Relaxed structures: Mn6O

A uniaxial stress strained Mn6O along [11-20]. Positive strain is tensile. The atoms and the rest of the lattice relaxed, so that the only stress is the imposed one.

Mn6O (P-31m), -0.75% uniaxial strain along [11-20], relaxed in r2SCAN (VASP):
{"group": "C2/m", "cell": {"a": 4.498, "b": 7.871, "c": 3.922, "beta": 90.08}, "sites": [["Mn", "4i", 0.1331, 0.5, 0.2586], ["Mn", "8j", 0.1834, 0.1837, 0.257], ["O", "2a", 0, 0, 0]]}

Mn6O (P-31m), -0.75% uniaxial strain along [11-20], relaxed in PBEsol (VASP):
{"group": "C2/m", "cell": {"a": 4.463, "b": 7.808, "c": 3.933, "beta": 90.1}, "sites": [["Mn", "4i", 0.1368, 0.5, 0.2582], ["Mn", "8j", 0.1815, 0.1821, 0.2566], ["O", "2a", 0, 0, 0]]}

Mn6O (P-31m), -1.5% uniaxial strain along [11-20], relaxed in r2SCAN (VASP):
{"group": "C2/m", "cell": {"a": 4.464, "b": 7.891, "c": 3.932, "beta": 90.16}, "sites": [["Mn", "4i", 0.1337, 0.5, 0.2599], ["Mn", "8j", 0.183, 0.1837, 0.2567], ["O", "2a", 0, 0, 0]]}

Mn6O (P-31m), -1.5% uniaxial strain along [11-20], relaxed in PBEsol (VASP):
{"group": "C2/m", "cell": {"a": 4.429, "b": 7.827, "c": 3.944, "beta": 90.2}, "sites": [["Mn", "4i", 0.1377, 0.5, 0.2594], ["Mn", "8j", 0.1809, 0.1821, 0.2564], ["O", "2a", 0, 0, 0]]}

Mn6O (P-31m), -2.25% uniaxial strain along [11-20], relaxed in r2SCAN (VASP):
{"group": "C2/m", "cell": {"a": 4.43, "b": 7.911, "c": 3.942, "beta": 90.24}, "sites": [["Mn", "4i", 0.1345, 0.5, 0.2613], ["Mn", "8j", 0.1827, 0.1837, 0.2564], ["O", "2a", 0, 0, 0]]}

Mn6O (P-31m), -2.25% uniaxial strain along [11-20], relaxed in PBEsol (VASP):
{"group": "C2/m", "cell": {"a": 4.396, "b": 7.845, "c": 3.955, "beta": 90.3}, "sites": [["Mn", "4i", 0.1386, 0.5, 0.2607], ["Mn", "8j", 0.1805, 0.1821, 0.2562], ["O", "2a", 0, 0, 0]]}

Mn6O (P-31m), -2.25% uniaxial strain along [11-20], other dimensions held, relaxed in r2SCAN (VASP):
{"group": "C2/m", "cell": {"a": 4.43, "b": 7.85, "c": 3.912, "beta": 90.0}, "sites": [["Mn", "4i", 0.1339, 0.5, 0.2604], ["Mn", "8j", 0.1827, 0.1836, 0.2566], ["O", "2a", 0, 0, 0]]}

Mn6O (P-31m), -2.25% uniaxial strain along [11-20], other dimensions held, relaxed in PBEsol (VASP):
{"group": "C2/m", "cell": {"a": 4.396, "b": 7.789, "c": 3.923, "beta": 90.0}, "sites": [["Mn", "4i", 0.1375, 0.5, 0.2599], ["Mn", "8j", 0.1808, 0.182, 0.2564], ["O", "2a", 0, 0, 0]]}
